Tetragonal Fe5CoPtMn from first principles

This crystal was built from Fe5CoPtNi (Pmmm; itself made from Fe3Pt by substitution) by replacing Ni by Mn.

The geometry is from PBEsol (VASP, 500 eV cutoff) under symmetry constraints. Values from the machine-learned potential SevenNet-0 follow a separate relaxation.

Computing times, on virtual CPUs of a shared server
Method | k-points | One run
PBEsol (VASP) | 11×11×5 | 6.7 min on 8 CPUs
SevenNet-0 | n/a | under 1 s on 1 CPU
One run is the wall time to compute the 8-atom cell from scratch, at fixed geometry with those k-points, plus any analysis of its bands, orbitals and charges, which differs between methods.

The formation energy's elemental references include antiferromagnetic fcc Mn. Bulk Fe5CoPtMn was computed with parallel spins. At its relaxed geometry under PBEsol, one antiparallel start ends about 60 meV per magnetic atom higher, and no other order was tried.

data_Fe5CoPtMn
_symmetry_space_group_name_H-M 'P4/mmm'
_symmetry_Int_Tables_number 123
_cell_length_a 3.557
_cell_length_b 3.557
_cell_length_c 7.232
_cell_angle_alpha 90
_cell_angle_beta 90
_cell_angle_gamma 90
loop_
_atom_site_label
_atom_site_fract_x
_atom_site_fract_y
_atom_site_fract_z
Fe1 0 0.5 0.2351
Fe2 0 0 0.5
Co1 0.5 0.5 0
Mn1 0 0 0
Pt1 0.5 0.5 0.5

Property | Method and value
Formation energy (eV/atom) | SevenNet-0 gives −0.113
Volume per atom (Å³) | SevenNet-0 gives 12.26

At 0 K, SevenNet-0 finds almost no stiffness against one strain.